Relaxed structures: Li2MgMnF6

In Li2MgMnF6, one Li atom in 8 (site 1 of 2) was replaced by Cd, Pt or Pb. All runs used one cell of 40 atoms, in which the atoms and the lattice relaxed.

Cd substituting for Li (site 1 of 2) in Li2MgMnF6 (R3), 1 in 8, spin-polarized, relaxed in r2SCAN:
{"group": "R3", "cell": {"a": 10.456, "c": 13.987}, "sites": [["Cd", "3a", 0, 0, 0.0283], ["F", "9b", 0.0044, 0.8549, 0.3857], ["F", "9b", 0.007, 0.3494, 0.3838], ["F", "9b", 0.0078, 0.8406, 0.7185], ["F", "9b", 0.0092, 0.1694, 0.2207], ["F", "9b", 0.0191, 0.6749, 0.2293], ["F", "9b", 0.1341, 0.695, 0.7304], ["F", "9b", 0.1671, 0.4949, 0.2212], ["F", "9b", 0.1697, 0.4919, 0.5585], ["Li", "3a", 0, 0, 0.5006], ["Li", "9b", 0.1596, 0.8251, 0.8446], ["Li", "9b", 0.1605, 0.8261, 0.3382], ["Mg", "3a", 0, 0, 0.2927], ["Mg", "9b", 0.0163, 0.5065, 0.2962], ["Mn", "3a", 0, 0, 0.7998], ["Mn", "9b", 0.1657, 0.3414, 0.1248]]}

Cd substituting for Li (site 1 of 2) in Li2MgMnF6 (R3), 1 in 8, spin-polarized, relaxed in PBEsol:
{"group": "R3", "cell": {"a": 10.472, "c": 14.005}, "sites": [["Cd", "3a", 0, 0, 0.0264], ["F", "9b", 0.0023, 0.8535, 0.3858], ["F", "9b", 0.0062, 0.3479, 0.3836], ["F", "9b", 0.009, 0.8413, 0.7189], ["F", "9b", 0.0102, 0.17, 0.2205], ["F", "9b", 0.0198, 0.6753, 0.2295], ["F", "9b", 0.1351, 0.6946, 0.731], ["F", "9b", 0.1669, 0.4937, 0.2209], ["F", "9b", 0.1701, 0.4926, 0.5579], ["Li", "3a", 0, 0, 0.5005], ["Li", "9b", 0.1594, 0.8255, 0.3383], ["Li", "9b", 0.1595, 0.8245, 0.8455], ["Mg", "3a", 0, 0, 0.2924], ["Mg", "9b", 0.0155, 0.5056, 0.296], ["Mn", "3a", 0, 0, 0.7992], ["Mn", "9b", 0.1649, 0.3407, 0.1248]]}

Cd substituting for Li (site 1 of 2) in Li2MgMnF6 (R3), 1 in 8, spin-polarized, relaxed in r2SCAN+rVV10:
{"group": "R3", "cell": {"a": 10.416, "c": 13.893}, "sites": [["Cd", "3a", 0, 0, 0.0289], ["F", "9b", 0.006, 0.8558, 0.3862], ["F", "9b", 0.0072, 0.8397, 0.7192], ["F", "9b", 0.0084, 0.3509, 0.3847], ["F", "9b", 0.0087, 0.1699, 0.2212], ["F", "9b", 0.0189, 0.6754, 0.2292], ["F", "9b", 0.1342, 0.695, 0.73], ["F", "9b", 0.1683, 0.4951, 0.2218], ["F", "9b", 0.1691, 0.4918, 0.559], ["Li", "3a", 0, 0, 0.4998], ["Li", "9b", 0.1594, 0.8259, 0.8437], ["Li", "9b", 0.161, 0.8265, 0.337], ["Mg", "3a", 0, 0, 0.2926], ["Mg", "9b", 0.0167, 0.507, 0.2959], ["Mn", "3a", 0, 0, 0.8002], ["Mn", "9b", 0.1655, 0.3415, 0.1241]]}

Pt substituting for Li (site 1 of 2) in Li2MgMnF6 (R3), 1 in 8, spin-polarized, relaxed in r2SCAN:
{"group": "R3", "cell": {"a": 10.428, "c": 13.868}, "sites": [["F", "9b", 0.0039, 0.8538, 0.3862], ["F", "9b", 0.0065, 0.348, 0.3839], ["F", "9b", 0.0101, 0.1694, 0.2203], ["F", "9b", 0.0115, 0.8399, 0.7242], ["F", "9b", 0.018, 0.6744, 0.2295], ["F", "9b", 0.1428, 0.695, 0.7287], ["F", "9b", 0.1579, 0.4805, 0.555], ["F", "9b", 0.1713, 0.0094, 0.5572], ["Li", "3a", 0, 0, 0.4999], ["Li", "9b", 0.1611, 0.825, 0.3396], ["Li", "9b", 0.1617, 0.8246, 0.8425], ["Mg", "3a", 0, 0, 0.292], ["Mg", "9b", 0.0177, 0.5063, 0.2965], ["Mn", "3a", 0, 0, 0.8075], ["Mn", "9b", 0.1644, 0.3392, 0.1251], ["Pt", "3a", 0, 0, 0.0119]]}

Pt substituting for Li (site 1 of 2) in Li2MgMnF6 (R3), 1 in 8, spin-polarized, relaxed in PBEsol:
{"group": "R3", "cell": {"a": 10.444, "c": 13.871}, "sites": [["F", "9b", 0.002, 0.8524, 0.3867], ["F", "9b", 0.0055, 0.3467, 0.3841], ["F", "9b", 0.0114, 0.17, 0.2203], ["F", "9b", 0.0131, 0.8401, 0.7256], ["F", "9b", 0.0186, 0.6749, 0.2296], ["F", "9b", 0.145, 0.6935, 0.7284], ["F", "9b", 0.1558, 0.4788, 0.5539], ["F", "9b", 0.1718, 0.4944, 0.2246], ["Li", "3a", 0, 0, 0.5007], ["Li", "9b", 0.1606, 0.8247, 0.3399], ["Li", "9b", 0.1618, 0.8234, 0.8429], ["Mg", "3a", 0, 0, 0.2921], ["Mg", "9b", 0.017, 0.5057, 0.2967], ["Mn", "3a", 0, 0, 0.8075], ["Mn", "9b", 0.1637, 0.3385, 0.1253], ["Pt", "3a", 0, 0, 0.0032]]}

Pt substituting for Li (site 1 of 2) in Li2MgMnF6 (R3), 1 in 8, spin-polarized, relaxed in r2SCAN+rVV10:
{"group": "R3", "cell": {"a": 10.39, "c": 13.771}, "sites": [["F", "9b", 0.0053, 0.8545, 0.3865], ["F", "9b", 0.0077, 0.3491, 0.3845], ["F", "9b", 0.0096, 0.1697, 0.2204], ["F", "9b", 0.0109, 0.8393, 0.7248], ["F", "9b", 0.0176, 0.6748, 0.2294], ["F", "9b", 0.1429, 0.6952, 0.7284], ["F", "9b", 0.1571, 0.4801, 0.5555], ["F", "9b", 0.1711, 0.0105, 0.5576], ["Li", "3a", 0, 0, 0.4994], ["Li", "9b", 0.1614, 0.8252, 0.842], ["Li", "9b", 0.1616, 0.8252, 0.3388], ["Mg", "3a", 0, 0, 0.2916], ["Mg", "9b", 0.0184, 0.5069, 0.2962], ["Mn", "3a", 0, 0, 0.8084], ["Mn", "9b", 0.1643, 0.3392, 0.1243], ["Pt", "3a", 0, 0, 0.0131]]}

Pb substituting for Li (site 1 of 2) in Li2MgMnF6 (R3), 1 in 8, spin-polarized, relaxed in r2SCAN:
{"group": "R3", "cell": {"a": 10.56, "c": 13.856}, "sites": [["F", "9b", 0.0062, 0.8571, 0.3866], ["F", "9b", 0.0077, 0.1691, 0.2197], ["F", "9b", 0.012, 0.8437, 0.7263], ["F", "9b", 0.016, 0.3336, 0.7168], ["F", "9b", 0.0226, 0.6773, 0.2269], ["F", "9b", 0.1248, 0.6876, 0.7215], ["F", "9b", 0.1525, 0.4661, 0.5512], ["F", "9b", 0.167, 0.0104, 0.5575], ["Li", "3a", 0, 0, 0.4967], ["Li", "9b", 0.0003, 0.5052, 0.5071], ["Li", "9b", 0.1641, 0.8259, 0.3484], ["Mg", "3a", 0, 0, 0.2903], ["Mg", "9b", 0.0263, 0.5136, 0.2947], ["Mn", "3a", 0, 0, 0.8151], ["Mn", "9b", 0.1666, 0.3441, 0.1274], ["Pb", "3a", 0, 0, 0.0232]]}

Pb substituting for Li (site 1 of 2) in Li2MgMnF6 (R3), 1 in 8, spin-polarized, relaxed in PBEsol:
{"group": "R3", "cell": {"a": 10.586, "c": 13.838}, "sites": [["F", "9b", 0.0026, 0.8548, 0.3855], ["F", "9b", 0.003, 0.3485, 0.3843], ["F", "9b", 0.0079, 0.1683, 0.2175], ["F", "9b", 0.0129, 0.843, 0.7281], ["F", "9b", 0.0245, 0.678, 0.2272], ["F", "9b", 0.1264, 0.6882, 0.7221], ["F", "9b", 0.1526, 0.4686, 0.5541], ["F", "9b", 0.1678, 0.011, 0.5567], ["Li", "3a", 0, 0, 0.4957], ["Li", "9b", 0.0004, 0.5068, 0.5078], ["Li", "9b", 0.1607, 0.8237, 0.3486], ["Mg", "3a", 0, 0, 0.2891], ["Mg", "9b", 0.0268, 0.5127, 0.2951], ["Mn", "3a", 0, 0, 0.8141], ["Mn", "9b", 0.1647, 0.3424, 0.1268], ["Pb", "3a", 0, 0, 0.0173]]}

Pb substituting for Li (site 1 of 2) in Li2MgMnF6 (R3), 1 in 8, spin-polarized, relaxed in r2SCAN+rVV10:
{"group": "R3", "cell": {"a": 10.518, "c": 13.775}, "sites": [["F", "9b", 0.0001, 0.3499, 0.3836], ["F", "9b", 0.0072, 0.17, 0.2206], ["F", "9b", 0.0078, 0.8579, 0.3873], ["F", "9b", 0.0115, 0.8431, 0.7266], ["F", "9b", 0.0222, 0.6782, 0.2272], ["F", "9b", 0.1246, 0.6876, 0.7216], ["F", "9b", 0.1524, 0.4659, 0.5511], ["F", "9b", 0.1671, 0.0116, 0.5584], ["Li", "3a", 0, 0, 0.4964], ["Li", "9b", 0.0009, 0.5058, 0.5066], ["Li", "9b", 0.1647, 0.8263, 0.3464], ["Mg", "3a", 0, 0, 0.2903], ["Mg", "9b", 0.0266, 0.5141, 0.2944], ["Mn", "3a", 0, 0, 0.8155], ["Mn", "9b", 0.1663, 0.3443, 0.1267], ["Pb", "3a", 0, 0, 0.0242]]}
